Crystal record: Cr3Te (Fm-3m)

Cr3Te was derived from Pd3Te (I4/mmm) by replacing Pd by Cr.

We optimised the atoms and lattice with plane-wave LDA in GPAW, keeping the symmetry. We then ran r2SCAN (VASP) on the result. For comparison we relaxed it with the machine-learned potential PET-OMat-S.

Computing times, on virtual CPUs of a shared server
Method | k-points | One run
LDA (GPAW) | 11×11×11 | 2 min on 4 CPUs
r2SCAN (VASP) | 11×11×11 | not given
PET-OMat-S | n/a | under 1 s on 1 CPU
One run is the wall time to compute the 4-atom cell from scratch, at fixed geometry with those k-points, plus any analysis of its bands, orbitals and charges, which differs between methods.

The density of states is a broadened average over interpolated bands, and can be 20% or more from the value at the Fermi level itself. In a related crystal, the mean Fermi velocity still moved on a denser k-mesh. The Fermi velocity is from interpolated bands, which at times puts it 10 to 20% too low. The spins were started parallel, and another order may lie lower.

Property | LDA | PET-OMat-S | r2SCAN
Formation energy (eV/atom) | 0.412 | 0.400 | n/a
Spin moment per atom (μB) | 0.20 | n/a | 0.79
Volume per atom (Å³) | 12.83 | 14.11 | n/a
Bulk modulus (GPa) | n/a | 136 | n/a
Density of states at E_F (states/eV per atom) | 1.22 | n/a | 0.85
Mean Fermi velocity (10⁵ m/s) | 2.5 | n/a | 2.8

It has no band gap in LDA, and the states at the Fermi level are mainly Cr d. In Quantum ESPRESSO, LDA gives a formation energy of 0.486 eV/atom.

At 0 K, PET-OMat-S finds no imaginary vibration in a supercell of 32 atoms. In LDA it is unstable against its elements.

data_Cr3Te
_symmetry_space_group_name_H-M 'Fm-3m'
_symmetry_Int_Tables_number 225
_cell_length_a 5.899
_cell_length_b 5.899
_cell_length_c 5.899
_cell_angle_alpha 90
_cell_angle_beta 90
_cell_angle_gamma 90
loop_
_atom_site_label
_atom_site_fract_x
_atom_site_fract_y
_atom_site_fract_z
Cr1 0.25 0.25 0.25
Cr2 0 0 0.5
Te1 0 0 0